Relaxed structures: Ga2Al2AsP3

In Ga2Al2AsP3, every P atom was replaced by N or Sb. Each began in the structure of Ga2Al2AsP3, and the atoms and the lattice relaxed within its symmetry.

Ga2Al2AsN3 (Fmm2), relaxed in PBEsol (VASP):
{"group": "Fmm2", "cell": {"a": 6.749, "b": 6.843, "c": 9.182}, "sites": [["Al", "8c", 0, 0.2149, 0.5153], ["As", "4a", 0, 0, 0.877], ["Ga", "8d", 0.2164, 0, 0.2365], ["N", "4a", 0, 0, 0.3821], ["N", "8b", 0.25, 0.25, 0.1187]]}
